Relaxed structures: WPt

A uniaxial stress strained WPt along [110]. Positive strain is tensile. Indices refer to the conventional cell of the ordered crystal (P4/mmm). On the cubic axes of the simpler crystal in which Pt and W aren't told apart, [110] is of the type <100>. The atoms and the rest of the lattice relaxed, so that the only stress is the imposed one.

WPt (P4/mmm), relaxed in r2SCAN (VASP):
{"group": "P4/mmm", "cell": {"a": 2.719, "c": 4.153}, "sites": [["Pt", "1d", 0.5, 0.5, 0.5], ["W", "1a", 0, 0, 0]]}

WPt (P4/mmm), relaxed in optB88-vdW (CP2K):
{"group": "P4/mmm", "cell": {"a": 2.741, "c": 4.156}, "sites": [["Pt", "1d", 0.5, 0.5, 0.5], ["W", "1a", 0, 0, 0]]}

WPt (P4/mmm), -1.5% uniaxial strain along [110], relaxed in PBE (Quantum ESPRESSO):
{"group": "Cmmm", "cell": {"a": 3.814, "b": 3.906, "c": 4.167}, "sites": [["Pt", "2c", 0, 0.5, 0.5], ["W", "2a", 0, 0, 0]]}

WPt (P4/mmm), -1.5% uniaxial strain along [110], relaxed in optB88-vdW (CP2K):
{"group": "Cmmm", "cell": {"a": 3.818, "b": 3.91, "c": 4.169}, "sites": [["Pt", "2c", 0, 0.5, 0.5], ["W", "2a", 0, 0, 0]]}

WPt (P4/mmm), -3% uniaxial strain along [110], relaxed in PBE (Quantum ESPRESSO):
{"group": "Cmmm", "cell": {"a": 3.756, "b": 3.941, "c": 4.182}, "sites": [["Pt", "2c", 0, 0.5, 0.5], ["W", "2a", 0, 0, 0]]}

WPt (P4/mmm), -3% uniaxial strain along [110], relaxed in optB88-vdW (CP2K):
{"group": "Cmmm", "cell": {"a": 3.76, "b": 3.945, "c": 4.185}, "sites": [["Pt", "2c", 0, 0.5, 0.5], ["W", "2a", 0, 0, 0]]}

WPt (P4/mmm), -4.5% uniaxial strain along [110], relaxed in PBE (Quantum ESPRESSO):
{"group": "Cmmm", "cell": {"a": 3.698, "b": 3.979, "c": 4.2}, "sites": [["Pt", "2c", 0, 0.5, 0.5], ["W", "2a", 0, 0, 0]]}

WPt (P4/mmm), -4.5% uniaxial strain along [110], relaxed in PBEsol (GPAW):
{"group": "Cmmm", "cell": {"a": 3.662, "b": 3.939, "c": 4.155}, "sites": [["Pt", "2c", 0, 0.5, 0.5], ["W", "2a", 0, 0, 0]]}

WPt (P4/mmm), -4.5% uniaxial strain along [110], relaxed in r2SCAN (VASP):
{"group": "Cmmm", "cell": {"a": 3.672, "b": 3.957, "c": 4.195}, "sites": [["Pt", "2c", 0, 0.5, 0.5], ["W", "2a", 0, 0, 0]]}

WPt (P4/mmm), -4.5% uniaxial strain along [110], relaxed in optB88-vdW (CP2K):
{"group": "Cmmm", "cell": {"a": 3.701, "b": 3.982, "c": 4.202}, "sites": [["Pt", "2c", 0, 0.5, 0.5], ["W", "2a", 0, 0, 0]]}

WPt (P4/mmm), -4.5% uniaxial strain along [110], other dimensions held, relaxed in PBE (Quantum ESPRESSO):
{"group": "Cmmm", "cell": {"a": 3.698, "b": 3.872, "c": 4.154}, "sites": [["Pt", "2c", 0, 0.5, 0.5], ["W", "2a", 0, 0, 0]]}

WPt (P4/mmm), -4.5% uniaxial strain along [110], other dimensions held, relaxed in optB88-vdW (CP2K):
{"group": "Cmmm", "cell": {"a": 3.701, "b": 3.876, "c": 4.156}, "sites": [["Pt", "2c", 0, 0.5, 0.5], ["W", "2a", 0, 0, 0]]}
